Monoclinic RhAgP2O8 from first principles

The starting structure is a calculated one, made by putting other elements into a structure from the Materials Project or the Crystallography Open Database and relaxing it with the learned potential PET-OMat.

The geometry is from r2SCAN (VASP, 520 eV cutoff) under symmetry constraints. Values from PBEsol (VASP) follow a separate relaxation.

Computing times, on virtual CPUs of a shared Intel Xeon server
Method | k-points | One run
r2SCAN (VASP) | 7×7×4 | not given
r2SCAN (GPAW) | 7×7×4 | 13 min on 8 CPUs
PBEsol (VASP) | 7×7×4 | not given
MS-PBEl (VASP) | 7×7×4 | not given
HSE06 (VASP) | 4×4×3 | not given
PBEsol+DMFT (w2dynamics) | 8×8×6 | not given
One run is the wall time to compute the 12-atom cell from scratch, at fixed geometry with those k-points, plus any analysis of its bands, orbitals and charges, which differs between methods. DMFT's k-points and times are for primitive cells, which can have fewer atoms, and one run covers its bands and all the iterations of its loop.

r2SCAN tends to overstate a metal's moments. r2SCAN often misses the gap of magnetic compounds like this one. The formation energy's elemental references include orthorhombic P. The density of states is a broadened average over interpolated bands, and can be 20% or more from the value at the Fermi level itself. The spins were started parallel, and another order may lie lower. The k-mesh alone can make changes of about 3% in the density of states, so its trend here is hardly resolved.

Method | Formation energy (eV/atom) | Spin moment per atom (μB) | Volume per atom (Å³) | Density of states within 0.4 eV of E_F (states/eV per atom)
r2SCAN | −1.618 | 0.07 | 11.99 | 0.43
PBEsol | n/a | 0.00 | n/a | 0.51

It has no band gap in r2SCAN, and the states at the Fermi level are mainly O p, Rh d and Ag d. In GPAW, r2SCAN converged to another spin state. The machine-learned potential MACE-MPA-0 disagrees on the volume per atom, giving 13.00 Å³. Dynamical mean-field theory (PBEsol+DMFT in w2dynamics; U = 4.5 eV and J = 0.67 eV on Rh d; a static U of 8 eV on O p and 2 eV on P p) describes the paramagnet at 600 K. Such results depend on U and J, and some true Mott insulators stay metals. The paramagnet is a semimetal, or has a gap too narrow to survive at this temperature. It has no large unscreened d moment.

At 0 K, the machine-learned potential MACE-MPA-0 finds it unstable against strain.

data_RhAgP2O8
_symmetry_space_group_name_H-M 'C2/m'
_symmetry_Int_Tables_number 12
_cell_length_a 7.968
_cell_length_b 5.208
_cell_length_c 6.947
_cell_angle_alpha 90
_cell_angle_beta 93.11
_cell_angle_gamma 90
loop_
_atom_site_label
_atom_site_fract_x
_atom_site_fract_y
_atom_site_fract_z
O1 0.2406 0 0.4583
O2 0.2542 0 0.0851
O3 0.4626 0.2408 0.2925
P1 0.3453 0 0.2801
Rh1 0 0 0.5
Ag1 0 0 0